Relaxed structures: Zr3Pt2S7Se3

In Zr3Pt2S7Se3, every Pt atom was replaced by Ti or Hf. Each began in the structure of Zr3Pt2S7Se3, and the atoms and the lattice relaxed within its symmetry.

Zr3Pt2S7Se3 (P3m1), relaxed in r2SCAN+D3(BJ) (VASP):
{"group": "P3m1", "cell": {"a": 3.65, "c": 28.301}, "sites": [["Pt", "1a", 0, 0, 0.4065], ["Pt", "1a", 0, 0, 0.7917], ["S", "1b", "1/3", "2/3", 0.045], ["S", "1b", "1/3", "2/3", 0.4479], ["S", "1b", "1/3", "2/3", 0.6498], ["S", "1c", "2/3", "1/3", 0.3651], ["S", "1c", "2/3", "1/3", 0.5472], ["S", "1c", "2/3", "1/3", 0.7496], ["S", "1c", "2/3", "1/3", 0.9424], ["Se", "1b", "1/3", "2/3", 0.2654], ["Se", "1b", "1/3", "2/3", 0.8383], ["Se", "1c", "2/3", "1/3", 0.1504], ["Zr", "1a", 0, 0, 0.208], ["Zr", "1a", 0, 0, 0.5986], ["Zr", "1a", 0, 0, 0.9939]]}

Zr3Ti2S7Se3 (P3m1), relaxed in rev-vdW-DF2 (Quantum ESPRESSO):
{"group": "P3m1", "cell": {"a": 3.592, "c": 29.36}, "sites": [["S", "1b", "1/3", "2/3", 0.0475], ["S", "1b", "1/3", "2/3", 0.4506], ["S", "1b", "1/3", "2/3", 0.65], ["S", "1c", "2/3", "1/3", 0.3593], ["S", "1c", "2/3", "1/3", 0.5485], ["S", "1c", "2/3", "1/3", 0.7483], ["S", "1c", "2/3", "1/3", 0.9459], ["Se", "1b", "1/3", "2/3", 0.2609], ["Se", "1b", "1/3", "2/3", 0.8454], ["Se", "1c", "2/3", "1/3", 0.147], ["Ti", "1a", 0, 0, 0.4051], ["Ti", "1a", 0, 0, 0.7919], ["Zr", "1a", 0, 0, 0.204], ["Zr", "1a", 0, 0, 0.5992], ["Zr", "1a", 0, 0, 0.9966]]}

Zr3Hf2S7Se3 (P3m1), relaxed in r2SCAN+D3(BJ) (VASP):
{"group": "P3m1", "cell": {"a": 3.684, "c": 29.755}, "sites": [["Hf", "1a", 0, 0, 0.404], ["Hf", "1a", 0, 0, 0.7945], ["S", "1b", "1/3", "2/3", 0.0464], ["S", "1b", "1/3", "2/3", 0.4512], ["S", "1b", "1/3", "2/3", 0.6479], ["S", "1c", "2/3", "1/3", 0.3568], ["S", "1c", "2/3", "1/3", 0.5515], ["S", "1c", "2/3", "1/3", 0.7482], ["S", "1c", "2/3", "1/3", 0.95], ["Se", "1b", "1/3", "2/3", 0.2552], ["Se", "1b", "1/3", "2/3", 0.8483], ["Se", "1c", "2/3", "1/3", 0.1469], ["Zr", "1a", 0, 0, 0.2011], ["Zr", "1a", 0, 0, 0.5997], ["Zr", "1a", 0, 0, 0.9982]]}

Zr3Hf2S7Se3 (P3m1), relaxed in rev-vdW-DF2 (Quantum ESPRESSO):
{"group": "P3m1", "cell": {"a": 3.671, "c": 29.716}, "sites": [["Hf", "1a", 0, 0, 0.4042], ["Hf", "1a", 0, 0, 0.7943], ["S", "1b", "1/3", "2/3", 0.0471], ["S", "1b", "1/3", "2/3", 0.4522], ["S", "1b", "1/3", "2/3", 0.6486], ["S", "1c", "2/3", "1/3", 0.3562], ["S", "1c", "2/3", "1/3", 0.5508], ["S", "1c", "2/3", "1/3", 0.7472], ["S", "1c", "2/3", "1/3", 0.9492], ["Se", "1b", "1/3", "2/3", 0.2561], ["Se", "1b", "1/3", "2/3", 0.8492], ["Se", "1c", "2/3", "1/3", 0.1461], ["Zr", "1a", 0, 0, 0.2011], ["Zr", "1a", 0, 0, 0.5997], ["Zr", "1a", 0, 0, 0.9981]]}

Zr3Hf2S7Se3 (P3m1), held on the lattice of Zr3Pt2S7Se3, relaxed in r2SCAN+D3(BJ) (VASP):
{"group": "P3m1", "cell": {"a": 3.651, "c": 28.3}, "sites": [["Hf", "1a", 0, 0, 0.4043], ["Hf", "1a", 0, 0, 0.7943], ["S", "1b", "1/3", "2/3", 0.0487], ["S", "1b", "1/3", "2/3", 0.4539], ["S", "1b", "1/3", "2/3", 0.6504], ["S", "1c", "2/3", "1/3", 0.3546], ["S", "1c", "2/3", "1/3", 0.549], ["S", "1c", "2/3", "1/3", 0.7455], ["S", "1c", "2/3", "1/3", 0.9472], ["Se", "1b", "1/3", "2/3", 0.2581], ["Se", "1b", "1/3", "2/3", 0.8507], ["Se", "1c", "2/3", "1/3", 0.1444], ["Zr", "1a", 0, 0, 0.2013], ["Zr", "1a", 0, 0, 0.5997], ["Zr", "1a", 0, 0, 0.9979]]}

Zr3Hf2S7Se3 (P3m1), held on the lattice of Zr3Pt2S7Se3, relaxed in rev-vdW-DF2 (Quantum ESPRESSO):
{"group": "P3m1", "cell": {"a": 3.651, "c": 28.144}, "sites": [["Hf", "1a", 0, 0, 0.4045], ["Hf", "1a", 0, 0, 0.794], ["S", "1b", "1/3", "2/3", 0.0494], ["S", "1b", "1/3", "2/3", 0.4549], ["S", "1b", "1/3", "2/3", 0.6511], ["S", "1c", "2/3", "1/3", 0.3539], ["S", "1c", "2/3", "1/3", 0.5483], ["S", "1c", "2/3", "1/3", 0.7445], ["S", "1c", "2/3", "1/3", 0.9464], ["Se", "1b", "1/3", "2/3", 0.2591], ["Se", "1b", "1/3", "2/3", 0.8516], ["Se", "1c", "2/3", "1/3", 0.1435], ["Zr", "1a", 0, 0, 0.2013], ["Zr", "1a", 0, 0, 0.5997], ["Zr", "1a", 0, 0, 0.9978]]}
